CuFe5Se6 (P-3m1)

The starting structure is that of FeSe (P6_3/mmc), with 1/6 of the Fe replaced by Cu in one ordered arrangement.

How was it computed?
PBEsol: plane-wave DFT (GPAW), gave the structure
SevenNet-l3i5: machine-learned potential, relaxed for itself

Computing times, on virtual CPUs of a shared server
Method | k-points | One run
PBEsol (GPAW) | 10×10×2 | 4.7 min on 8 CPUs
SevenNet-l3i5 | n/a | 1 s on 1 CPU
One run is the wall time to compute the 12-atom cell from scratch, at fixed geometry with those k-points, plus any analysis of its bands, orbitals and charges, which differs between methods.

The density of states is a broadened average over interpolated bands, and can be 20% or more from the value at the Fermi level itself. Bulk CuFe5Se6 was computed with parallel spins. At its relaxed geometry under PBEsol, one antiparallel start ends about 105 meV per magnetic atom higher, and no other order was tried.

Where are the atoms?
{"space_group": "P-3m1 (No. 164)", "abc_angstrom": [3.67, 3.67, 15.126], "angles": [90, 90, 120], "sites": [["Fe", "2c", 0, 0, 0.175], ["Fe", "2c", 0, 0, 0.3379], ["Fe", "1b", 0, 0, 0.5], ["Cu", "1a", 0, 0, 0], ["Se", "2d", 0.6667, 0.3333, 0.2516], ["Se", "2d", 0.3333, 0.6667, 0.0968], ["Se", "2d", 0.3333, 0.6667, 0.4139]]}

What does the calculation predict?
Formation energy (eV/atom): PBEsol gives −0.131, SevenNet-l3i5 gives −0.134
Spin moment per atom (μB): PBEsol gives 0.40
Volume per atom (Å³): PBEsol gives 14.71, SevenNet-l3i5 gives 16.20
Bulk modulus (GPa): SevenNet-l3i5 gives 90
Density of states within 0.4 eV of E_F (states/eV per atom): PBEsol gives 0.96

It has no band gap in PBEsol, and the states at the Fermi level are mainly Fe d. Local-orbital PBE in the program SIESTA disagrees on the spin moment per atom, giving 0.71 μB.

What is known of its stability?
At 0 K, SevenNet-l3i5 finds no imaginary vibration in a supercell of 48 atoms.